Relaxed structures: W3MoO12

A uniaxial stress strained W3MoO12 along [100]. Positive strain is tensile. Indices refer to the conventional cell of the ordered crystal (I4mm). On the tetragonal axes of the simpler crystal in which Mo and W aren't told apart, [100] is of the type <110>. The atoms and the rest of the lattice relaxed, so that the only stress is the imposed one.

W3MoO12 (I4mm), unstable to distortion according to a learned potential, relaxed in LAK (VASP):
{"group": "I4mm", "cell": {"a": 7.504, "c": 8.116}, "sites": [["Mo", "2a", 0, 0, 0.7093], ["O", "2a", 0, 0, 0.4987], ["O", "2a", 0, 0, 0.9966], ["O", "4b", 0, 0.5, 0.0036], ["O", "8d", 0, 0.2497, 0.7491], ["O", "8d", 0, 0.2497, 0.2509], ["W", "2a", 0, 0, 0.2099], ["W", "4b", 0, 0.5, 0.2891]]}

W3MoO12 (I4mm), -2.4% uniaxial strain along [100], relaxed in r2SCAN (VASP):
{"group": "Imm2", "cell": {"a": 7.33, "b": 7.486, "c": 8.099}, "sites": [["Mo", "2a", 0, 0, 0.7077], ["O", "2a", 0, 0, 0.4961], ["O", "2a", 0, 0, 0.9938], ["O", "2b", 0, 0.5, 0.0065], ["O", "2b", 0, 0.5, 0.5061], ["O", "4c", 0.249, 0, 0.7492], ["O", "4c", 0.2495, 0, 0.2511], ["O", "4d", 0, 0.2498, 0.7492], ["O", "4d", 0, 0.25, 0.2506], ["W", "2a", 0, 0, 0.2079], ["W", "2b", 0, 0.5, 0.2906], ["W", "2b", 0, 0.5, 0.791]]}

W3MoO12 (I4mm), -2.4% uniaxial strain along [100], relaxed in PBEsol (GPAW):
{"group": "Imm2", "cell": {"a": 7.313, "b": 7.468, "c": 8.046}, "sites": [["Mo", "2a", 0, 0, 0.7079], ["O", "2a", 0, 0, 0.4958], ["O", "2a", 0, 0, 0.9935], ["O", "2b", 0, 0.5, 0.0068], ["O", "2b", 0, 0.5, 0.5064], ["O", "4c", 0.2487, 0, 0.7491], ["O", "4c", 0.2493, 0, 0.251], ["O", "4d", 0, 0.25, 0.7494], ["O", "4d", 0, 0.2502, 0.2506], ["W", "2a", 0, 0, 0.2079], ["W", "2b", 0, 0.5, 0.2905], ["W", "2b", 0, 0.5, 0.791]]}

W3MoO12 (I4mm), -2.4% uniaxial strain along [100], relaxed in HSE06 (VASP):
{"group": "Imm2", "cell": {"a": 7.289, "b": 7.441, "c": 8.142}, "sites": [["Mo", "2a", 0, 0, 0.7071], ["O", "2a", 0, 0, 0.4994], ["O", "2a", 0, 0, 0.9957], ["O", "2b", 0, 0.5, 0.0042], ["O", "2b", 0, 0.5, 0.5037], ["O", "4c", 0.2489, 0, 0.7493], ["O", "4c", 0.2495, 0, 0.2511], ["O", "4d", 0, 0.2496, 0.7492], ["O", "4d", 0, 0.2498, 0.2504], ["W", "2a", 0, 0, 0.2066], ["W", "2b", 0, 0.5, 0.2915], ["W", "2b", 0, 0.5, 0.7919]]}

W3MoO12 (I4mm), -1.2% uniaxial strain along [100], relaxed in r2SCAN (VASP):
{"group": "Imm2", "cell": {"a": 7.421, "b": 7.5, "c": 8.024}, "sites": [["Mo", "2a", 0, 0, 0.7108], ["O", "2a", 0, 0, 0.4967], ["O", "2a", 0, 0, 0.9947], ["O", "2b", 0, 0.5, 0.0057], ["O", "2b", 0, 0.5, 0.5055], ["O", "4c", 0.2491, 0, 0.7492], ["O", "4c", 0.2496, 0, 0.251], ["O", "4d", 0, 0.2496, 0.7492], ["O", "4d", 0, 0.2499, 0.2508], ["W", "2a", 0, 0, 0.2112], ["W", "2b", 0, 0.5, 0.2874], ["W", "2b", 0, 0.5, 0.7875]]}

W3MoO12 (I4mm), -1.2% uniaxial strain along [100], relaxed in PBEsol (GPAW):
{"group": "Imm2", "cell": {"a": 7.403, "b": 7.483, "c": 7.978}, "sites": [["Mo", "2a", 0, 0, 0.711], ["O", "2a", 0, 0, 0.4965], ["O", "2a", 0, 0, 0.9945], ["O", "2b", 0, 0.5, 0.0059], ["O", "2b", 0, 0.5, 0.5057], ["O", "4c", 0.249, 0, 0.7492], ["O", "4c", 0.2495, 0, 0.2509], ["O", "4d", 0, 0.2498, 0.7493], ["O", "4d", 0, 0.25, 0.2508], ["W", "2a", 0, 0, 0.2112], ["W", "2b", 0, 0.5, 0.2874], ["W", "2b", 0, 0.5, 0.7876]]}

W3MoO12 (I4mm), -1.2% uniaxial strain along [100], relaxed in HSE06 (VASP):
{"group": "Imm2", "cell": {"a": 7.379, "b": 7.458, "c": 8.049}, "sites": [["Mo", "2a", 0, 0, 0.7101], ["O", "2a", 0, 0, 0.4994], ["O", "2a", 0, 0, 0.9963], ["O", "2b", 0, 0.5, 0.0038], ["O", "2b", 0, 0.5, 0.5035], ["O", "4c", 0.249, 0, 0.7492], ["O", "4c", 0.2496, 0, 0.2509], ["O", "4d", 0, 0.2494, 0.7492], ["O", "4d", 0, 0.2498, 0.2507], ["W", "2a", 0, 0, 0.2101], ["W", "2b", 0, 0.5, 0.2883], ["W", "2b", 0, 0.5, 0.7885]]}

W3MoO12 (I4mm), +1.2% uniaxial strain along [100], relaxed in r2SCAN (VASP):
{"group": "Imm2", "cell": {"a": 7.518, "b": 7.601, "c": 7.916}, "sites": [["Mo", "2a", 0, 0, 0.284], ["O", "2a", 0, 0, 0.0035], ["O", "2a", 0, 0, 0.5019], ["O", "2b", 0, 0.5, 0.496], ["O", "2b", 0, 0.5, 0.9958], ["O", "4c", 0.2492, 0, 0.2507], ["O", "4c", 0.2497, 0, 0.7489], ["O", "4d", 0, 0.2497, 0.2508], ["O", "4d", 0, 0.25, 0.7491], ["W", "2a", 0, 0, 0.7833], ["W", "2b", 0, 0.5, 0.218], ["W", "2b", 0, 0.5, 0.7181]]}

W3MoO12 (I4mm), +1.2% uniaxial strain along [100], relaxed in PBEsol (GPAW):
{"group": "Imm2", "cell": {"a": 7.5, "b": 7.583, "c": 7.883}, "sites": [["Mo", "2a", 0, 0, 0.2839], ["O", "2a", 0, 0, 0.0036], ["O", "2a", 0, 0, 0.5019], ["O", "2b", 0, 0.5, 0.496], ["O", "2b", 0, 0.5, 0.9958], ["O", "4c", 0.249, 0, 0.2507], ["O", "4c", 0.2495, 0, 0.749], ["O", "4d", 0, 0.25, 0.2507], ["O", "4d", 0, 0.2502, 0.7492], ["W", "2a", 0, 0, 0.7835], ["W", "2b", 0, 0.5, 0.2179], ["W", "2b", 0, 0.5, 0.718]]}

W3MoO12 (I4mm), +2.4% uniaxial strain along [100], relaxed in r2SCAN (VASP) (doubtful: two programs disagree under PBEsol):
{"group": "Imm2", "cell": {"a": 7.523, "b": 7.691, "c": 7.875}, "sites": [["Mo", "2a", 0, 0, 0.2819], ["O", "2a", 0, 0, 0.0029], ["O", "2a", 0, 0, 0.5013], ["O", "2b", 0, 0.5, 0.4967], ["O", "2b", 0, 0.5, 0.9963], ["O", "4c", 0.2489, 0, 0.2506], ["O", "4c", 0.2494, 0, 0.7488], ["O", "4d", 0, 0.2503, 0.2509], ["O", "4d", 0, 0.2503, 0.7492], ["W", "2a", 0, 0, 0.7812], ["W", "2b", 0, 0.5, 0.2203], ["W", "2b", 0, 0.5, 0.7205]]}

W3MoO12 (I4mm), +2.4% uniaxial strain along [100], relaxed in PBEsol (GPAW) (doubtful: two programs disagree under PBEsol):
{"group": "Imm2", "cell": {"a": 7.506, "b": 7.673, "c": 7.847}, "sites": [["Mo", "2a", 0, 0, 0.2819], ["O", "2a", 0, 0, 0.0029], ["O", "2a", 0, 0, 0.5012], ["O", "2b", 0, 0.5, 0.4968], ["O", "2b", 0, 0.5, 0.9963], ["O", "4c", 0.2486, 0, 0.2507], ["O", "4c", 0.2491, 0, 0.7489], ["O", "4d", 0, 0.2506, 0.7493], ["O", "4d", 0, 0.2506, 0.2507], ["W", "2a", 0, 0, 0.7815], ["W", "2b", 0, 0.5, 0.22], ["W", "2b", 0, 0.5, 0.7203]]}

W3MoO12 (I4mm), +2.4% uniaxial strain along [100], relaxed in LAK (VASP):
{"group": "Imm2", "cell": {"a": 7.519, "b": 7.685, "c": 8.01}, "sites": [["Mo", "2a", 0, 0, 0.286], ["O", "2a", 0, 0, 0.0021], ["O", "2a", 0, 0, 0.5], ["O", "2b", 0, 0.5, 0.4979], ["O", "2b", 0, 0.5, 0.9974], ["O", "4c", 0.2491, 0, 0.2508], ["O", "4c", 0.2493, 0, 0.7489], ["O", "4d", 0, 0.2503, 0.7493], ["O", "4d", 0, 0.2508, 0.2509], ["W", "2a", 0, 0, 0.7855], ["W", "2b", 0, 0.5, 0.2155], ["W", "2b", 0, 0.5, 0.7158]]}

W3MoO12 (I4mm), +2.4% uniaxial strain along [100], relaxed in HSE06 (VASP):
{"group": "Imm2", "cell": {"a": 7.481, "b": 7.648, "c": 7.891}, "sites": [["Mo", "2a", 0, 0, 0.2831], ["O", "2a", 0, 0, 0.0016], ["O", "2a", 0, 0, 0.4989], ["O", "2b", 0, 0.5, 0.4983], ["O", "2b", 0, 0.5, 0.9979], ["O", "4c", 0.2488, 0, 0.2506], ["O", "4c", 0.2495, 0, 0.7488], ["O", "4d", 0, 0.2498, 0.2509], ["O", "4d", 0, 0.2501, 0.7493], ["W", "2a", 0, 0, 0.7826], ["W", "2b", 0, 0.5, 0.2189], ["W", "2b", 0, 0.5, 0.7192]]}

W3MoO12 (I4mm), +2.4% uniaxial strain along [100], other dimensions held, relaxed in r2SCAN (VASP):
{"group": "Imm2", "cell": {"a": 7.511, "b": 7.691, "c": 7.963}, "sites": [["Mo", "2a", 0, 0, 0.2835], ["O", "2a", 0, 0, 0.0017], ["O", "2a", 0, 0, 0.4999], ["O", "2b", 0, 0.5, 0.498], ["O", "2b", 0, 0.5, 0.9976], ["O", "4c", 0.2489, 0, 0.2507], ["O", "4c", 0.2494, 0, 0.7488], ["O", "4d", 0, 0.2503, 0.7493], ["O", "4d", 0, 0.2503, 0.2509], ["W", "2a", 0, 0, 0.7829], ["W", "2b", 0, 0.5, 0.2184], ["W", "2b", 0, 0.5, 0.7187]]}

W3MoO12 (I4mm), +2.4% uniaxial strain along [100], other dimensions held, relaxed in PBEsol (GPAW):
{"group": "Imm2", "cell": {"a": 7.493, "b": 7.673, "c": 7.924}, "sites": [["Mo", "2a", 0, 0, 0.2833], ["O", "2a", 0, 0, 0.0017], ["O", "2a", 0, 0, 0.5], ["O", "2b", 0, 0.5, 0.498], ["O", "2b", 0, 0.5, 0.9975], ["O", "4c", 0.2484, 0, 0.2507], ["O", "4c", 0.249, 0, 0.7489], ["O", "4d", 0, 0.2508, 0.7494], ["O", "4d", 0, 0.2509, 0.2507], ["W", "2a", 0, 0, 0.7828], ["W", "2b", 0, 0.5, 0.2184], ["W", "2b", 0, 0.5, 0.7188]]}

W3MoO12 (I4mm), +2.4% uniaxial strain along [100], other dimensions held, relaxed in HSE06 (VASP):
{"group": "Imm2", "cell": {"a": 7.468, "b": 7.648, "c": 7.983}, "sites": [["Mo", "2a", 0, 0, 0.2844], ["O", "2a", 0, 0, 0.0001], ["O", "2a", 0, 0, 0.4973], ["O", "2b", 0, 0.5, 0.4999], ["O", "2b", 0, 0.5, 0.9995], ["O", "4c", 0.2488, 0, 0.2506], ["O", "4c", 0.2495, 0, 0.7489], ["O", "4d", 0, 0.25, 0.2509], ["O", "4d", 0, 0.2501, 0.7494], ["W", "2a", 0, 0, 0.7842], ["W", "2b", 0, 0.5, 0.2173], ["W", "2b", 0, 0.5, 0.7177]]}
